Computed properties of Sr2AgO6I (Fm-3m)

This crystal was derived from Ba2AgO6I (Fm-3m) by replacing Ba by Sr.

How was it computed?
Structure relaxed by PBEsol in the program VASP. Also run on that structure: the hybrid HSE06 (VASP). Relaxed separately: the machine-learned potential MACE-MPA-0.

Computing times, on virtual CPUs of a shared server
Method | k-points | One run
PBEsol (VASP) | 6×6×6 | 3.2 min on 1 CPU
r2SCAN (VASP) | 6×6×6 | 6.7 min on 2 CPUs
HSE06 (VASP) | 3×3×3 | 8.5 min on 4 CPUs
MACE-MPA-0 | n/a | under 1 s on 1 CPU
One run is the wall time to compute the 10-atom cell from scratch, at fixed geometry with those k-points, plus any analysis of its bands, orbitals and charges, which differs between methods.

A machine-learned potential finds that this structure, once disturbed, distorts and gains at least 83 meV per atom. Spin-orbit coupling is left out of the properties listed below, though the crystal holds I. The formation energy's elemental references include the I2 molecule.

Where are the atoms?
{"space_group": "Fm-3m (No. 225)", "abc_angstrom": [8.257, 8.257, 8.257], "angles": [90, 90, 90], "sites": [["O", "24e", 0, 0, 0.2307], ["Ag", "4b", 0, 0, 0.5], ["I", "4a", 0, 0, 0], ["Sr", "8c", 0.25, 0.25, 0.25]]}

Ag has 6 O at 2.22 Å; I has 6 O at 1.90 Å.

What is known of its stability?
At 0 K, PBEsol finds it unstable, with imaginary vibration at the zone centre (down to 180i cm⁻¹).

What does the calculation predict?
Property | PBEsol | HSE06 | MACE-MPA-0
Band gap (eV) | 0.00 | 0.78 | n/a
Formation energy (eV/atom) | −1.558 | n/a | −1.579
Volume per atom (Å³) | 14.08 | n/a | 14.75
Bulk modulus (GPa) | 111 | n/a | 92
Highest TO phonon at Γ (cm⁻¹) | 618 | n/a | 628

It has no band gap in PBEsol. In GPAW, PBEsol gives a formation energy of −1.393 eV/atom.